Relaxed structures: CaPdPtGe2

One point defect at a time was put into CaPdPtGe2: Ca vacancy; Ge vacancy; Pt vacancy. The perfect cell has 25 atoms. Its lattice was held, and the atoms relaxed.

CaPdPtGe2 (I-4m2), relaxed in optB88-vdW (CP2K):
{"group": "I-4m2", "cell": {"a": 4.432, "c": 10.064}, "sites": [["Ca", "2a", 0, 0, 0], ["Ge", "4e", 0, 0, 0.3727], ["Pd", "2c", 0, 0.5, 0.25], ["Pt", "2d", 0, 0.5, 0.75]]}

A neutral Ca vacancy in CaPdPtGe2 (I-4m2), 25-atom cell, relaxed in PBEsol (our DFT code):
{"group": "I-4", "cell": {"a": 9.594, "c": 10.057}, "sites": [["Ca", "8g", 0.1006, 0.6983, 0.5001], ["Ge", "4e", 0, 0, 0.3753], ["Ge", "8g", 0.0958, 0.7049, 0.1241], ["Ge", "8g", 0.0979, 0.7039, 0.8746], ["Pd", "2c", 0, 0.5, 0.25], ["Pd", "8g", 0.1011, 0.2004, 0.747], ["Pt", "2d", 0, 0.5, 0.75], ["Pt", "8g", 0.1026, 0.2026, 0.2553]]}

A neutral Ca vacancy in CaPdPtGe2 (I-4m2), 25-atom cell, relaxed in r2SCAN (VASP):
{"group": "I-4", "cell": {"a": 9.664, "c": 10.096}, "sites": [["Ca", "8g", 0.101, 0.6983, 0.5001], ["Ge", "4e", 0, 0, 0.3746], ["Ge", "8g", 0.0964, 0.7042, 0.1246], ["Ge", "8g", 0.0989, 0.7032, 0.8737], ["Pd", "2c", 0, 0.5, 0.25], ["Pd", "8g", 0.1005, 0.1998, 0.7481], ["Pt", "2d", 0, 0.5, 0.75], ["Pt", "8g", 0.1022, 0.2027, 0.2547]]}

A neutral Ca vacancy in CaPdPtGe2 (I-4m2), 25-atom cell, relaxed in optB88-vdW (CP2K):
{"group": "I-4", "cell": {"a": 9.91, "c": 10.064}, "sites": [["Ca", "8g", 0.0996, 0.698, 0.5002], ["Ge", "4e", 0, 0, 0.3719], ["Ge", "8g", 0.0918, 0.7073, 0.1261], ["Ge", "8g", 0.0953, 0.7065, 0.871], ["Pd", "2c", 0, 0.5, 0.25], ["Pd", "8g", 0.104, 0.2015, 0.7444], ["Pt", "2d", 0, 0.5, 0.75], ["Pt", "8g", 0.105, 0.2049, 0.2602]]}

A neutral Ge vacancy in CaPdPtGe2 (I-4m2), 25-atom cell, relaxed in PBEsol (our DFT code):
24
Lattice="2.1454 -6.4361 -5.0285 -2.1454 6.4361 -5.0285 6.4361 2.1454 5.0285" pbc="T T T"
Pt 0 2.145 -7.492
Pd 2.799 0.03 -7.086
Ge 0.285 -0.156 -6.47
Ca 2.153 -6.329 -5.005
Ca 2.138 -2.253 -5.005
Ca 2.047 2.261 -5.001
Ge 4.291 0 -4.765
Ge 4.343 -4.51 -3.608
Ge 4.239 4.51 -3.608
Ge 0.218 -0.196 -3.509
Ge -0.218 4.487 -3.509
Pt 2.659 0.019 -2.77
Pt 5.922 -0.019 -2.77
Pd 4.202 -2.277 -2.534
Pd 0 2.145 -2.46
Pd 4.379 2.277 -2.534
Pt 2.055 4.081 -2.532
Pd 3.637 6.406 -2.057
Ge 1.861 -1.989 -1.442
Ge 6.374 -1.972 -1.292
Ge 2.207 1.972 -1.292
Ca 4.291 0 0.042
Ca 4.389 4.175 0.027
Pt 4.381 2.355 2.497

A neutral Ge vacancy in CaPdPtGe2 (I-4m2), 25-atom cell, relaxed in optB88-vdW (CP2K):
24
Lattice="2.2159 -6.6477 -5.0322 -2.2159 6.6477 -5.0322 6.6477 2.2159 5.0322" pbc="T T T"
Pt 0 2.216 -7.475
Pd 2.931 -0.003 -7.093
Ge 0.309 -0.137 -6.457
Ca 2.197 -6.53 -5.016
Ca 2.235 -2.334 -5.016
Ca 2.154 2.311 -5.017
Ge 4.432 0 -4.702
Ge 4.486 -4.669 -3.559
Ge 4.378 4.669 -3.559
Ge 0.194 -0.194 -3.536
Ge -0.194 4.626 -3.536
Pt 2.707 -0.023 -2.752
Pt 6.157 0.023 -2.752
Pt 2.13 4.179 -2.556
Pd 4.339 -2.331 -2.542
Pd 0 2.216 -2.493
Pd 4.525 2.331 -2.542
Pd 3.717 6.651 -2.061
Ge 1.907 -2.079 -1.425
Ge 6.588 -2.018 -1.331
Ge 2.276 2.018 -1.331
Ca 4.432 0 0.031
Ca 4.494 4.337 0.015
Pt 4.518 2.469 2.477

A neutral Pt vacancy in CaPdPtGe2 (I-4m2), 25-atom cell, relaxed in PBEsol (our DFT code):
{"group": "I-4", "cell": {"a": 9.594, "c": 10.057}, "sites": [["Ca", "2a", 0, 0, 0], ["Ca", "8g", 0.1016, 0.6994, 0.5014], ["Ge", "4e", 0, 0, 0.3751], ["Ge", "8g", 0.0899, 0.6851, 0.8619], ["Ge", "8g", 0.0967, 0.6963, 0.1191], ["Pd", "2c", 0, 0.5, 0.25], ["Pd", "8g", 0.1074, 0.1945, 0.7498], ["Pt", "8g", 0.1048, 0.1982, 0.2477]]}

A neutral Pt vacancy in CaPdPtGe2 (I-4m2), 25-atom cell, relaxed in r2SCAN (VASP):
{"group": "I-4", "cell": {"a": 9.664, "c": 10.096}, "sites": [["Ca", "2a", 0, 0, 0], ["Ca", "8g", 0.1008, 0.6981, 0.5031], ["Ge", "4e", 0, 0, 0.3747], ["Ge", "8g", 0.0935, 0.6925, 0.8656], ["Ge", "8g", 0.0981, 0.6974, 0.1211], ["Pd", "2c", 0, 0.5, 0.25], ["Pd", "8g", 0.1058, 0.1971, 0.7487], ["Pt", "8g", 0.1022, 0.1989, 0.2482]]}

A neutral Pt vacancy in CaPdPtGe2 (I-4m2), 25-atom cell, relaxed in optB88-vdW (CP2K):
{"group": "I-4", "cell": {"a": 9.91, "c": 10.064}, "sites": [["Ca", "2a", 0, 0, 0], ["Ca", "8g", 0.102, 0.6998, 0.5], ["Ge", "4e", 0, 0, 0.3716], ["Ge", "8g", 0.0897, 0.6871, 0.8615], ["Ge", "8g", 0.0979, 0.6968, 0.123], ["Pd", "2c", 0, 0.5, 0.25], ["Pd", "8g", 0.1069, 0.1976, 0.7482], ["Pt", "8g", 0.104, 0.1978, 0.2456]]}
